Crystal record: MgLa2Co2 (P4/mbm)

The starting structure is a calculated one from the Alexandria database (agm002160379).

Method
r2SCAN: meta-GGA DFT (our DFT code), gave the structure
HSE06: hybrid DFT (our DFT code), at the r2SCAN geometry
PBEsol: plane-wave DFT (our DFT code), relaxed for itself
HSEsol+SOC: hybrid DFT (our DFT code), at the r2SCAN geometry

Computing times, on virtual CPUs of a shared AMD EPYC server
Method | k-points | One run
r2SCAN (our DFT code) | 4×4×7 | 46 s on 1 CPU
r2SCAN (VASP) | 4×4×7 | not given
PBEsol (our DFT code) | 4×4×7 | 24 s on 1 CPU
OFR2 (VASP) | 4×4×7 | not given
r2SCAN (our DFT code, second run) | 4×4×7 | 32 s on 1 CPU
HSE06 (our DFT code) | 4×4×7 | 55 s on 4 CPUs
HSEsol+SOC (our DFT code) | 4×4×7 | 3.9 min on 16 CPUs
One run is the wall time to compute the 10-atom cell from scratch, at fixed geometry with those k-points, plus any analysis of its bands, orbitals and charges, which differs between methods.

The properties listed below are for a state with no moment on Co. HSE06 tends to make a metal's bands too wide and its moments too large, so a GGA is often nearer to measurement. HSEsol+SOC tends to make a metal's bands too wide and its moments too large, so a GGA is often nearer to measurement. HSEsol is HSE06's screened hybrid on PBEsol in place of PBE. The density of states is a broadened average over interpolated bands, and can be 20% or more from the value at the Fermi level itself.

Properties
Property | Method and value
Formation energy (eV/atom) | r2SCAN gives 0.121, PBEsol gives −0.010
Volume per atom (Å³) | r2SCAN gives 22.30, PBEsol gives 21.16
Density of states at E_F (states/eV per atom) | r2SCAN gives 0.97, HSE06 gives 0.62, PBEsol gives 1.09, HSEsol+SOC gives 0.67

It has no band gap in r2SCAN. It has none in HSE06 or HSEsol+SOC either.

Stability
At 0 K, PBEsol finds it unstable, with imaginary vibration at the zone centre (down to 37i cm⁻¹). In r2SCAN it is unstable against its elements.

Structure
{"space_group": "P4/mbm (No. 127)", "abc_angstrom": [7.392, 7.392, 4.081], "angles": [90, 90, 90], "sites": [["Mg", "2b", 0, 0, 0.5], ["Co", "4h", 0.1048, 0.3952, 0.5], ["La", "4g", 0.3186, 0.1814, 0]]}